Crystal record: LaAu6Si2 (P4/mmm)

The starting structure is a calculated one from the Alexandria database (agm005818887).

Method
The geometry is from r2SCAN (our DFT code, 500 eV cutoff) under symmetry constraints. Values from PBEsol (our DFT code), the machine-learned potential PET-OMat-S and mBEEF (VASP) follow a separate relaxation.

Computing times, on virtual CPUs of a shared AMD EPYC server
Method | k-points | One run
r2SCAN (our DFT code) | 8×8×4 | 76 s on 1 CPU
r2SCAN (VASP) | 8×8×4 | not given
PBEsol (our DFT code) | 8×8×4 | 54 s on 1 CPU
r2SCAN+SOC (our DFT code) | 8×8×4 | 92 s on 2 CPUs
mBEEF (VASP) | 8×8×4 | not given
HSE06 (our DFT code) | 8×8×4 | 74 s on 8 CPUs
PET-OMat-S | n/a | under 1 s on 1 CPU
One run is the wall time to compute the 9-atom cell from scratch, at fixed geometry with those k-points, plus any analysis of its bands, orbitals and charges, which differs between methods.

r2SCAN: This metal's shear constants change too much with the k-mesh or smearing to give. mBEEF is a meta-GGA that was fitted to molecules, solids and adsorption together. The density of states is a broadened average over interpolated bands, and can be 20% or more from the value at the Fermi level itself.

Structure
data_LaAu6Si2
_symmetry_space_group_name_H-M 'P4/mmm'
_symmetry_Int_Tables_number 123
_cell_length_a 4.443
_cell_length_b 4.443
_cell_length_c 8.546
_cell_angle_alpha 90
_cell_angle_beta 90
_cell_angle_gamma 90
loop_
_atom_site_label
_atom_site_fract_x
_atom_site_fract_y
_atom_site_fract_z
Si1 0.5 0.5 0.1404
La1 0 0 0
Au1 0 0 0.5
Au2 0.5 0.5 0.5
Au3 0 0.5 0.2785

Properties
Formation energy (eV/atom): r2SCAN gives −0.400, PBEsol gives −0.417, PET-OMat-S gives −0.404, mBEEF gives −0.431
Volume per atom (Å³): r2SCAN gives 18.75, PBEsol gives 18.14, PET-OMat-S gives 19.08, mBEEF gives 18.26
Bulk modulus (GPa): r2SCAN gives 127, PBEsol gives 136, PET-OMat-S gives 111
Density of states at E_F (states/eV per atom): r2SCAN gives 0.37, PBEsol gives 0.36, mBEEF gives 0.35
Highest phonon at Γ (cm⁻¹): PBEsol gives 389, PET-OMat-S gives 375

It has no band gap in r2SCAN. It has none in HSE06 either.

Stability
At 0 K, PBEsol finds no imaginary vibration at the zone centre.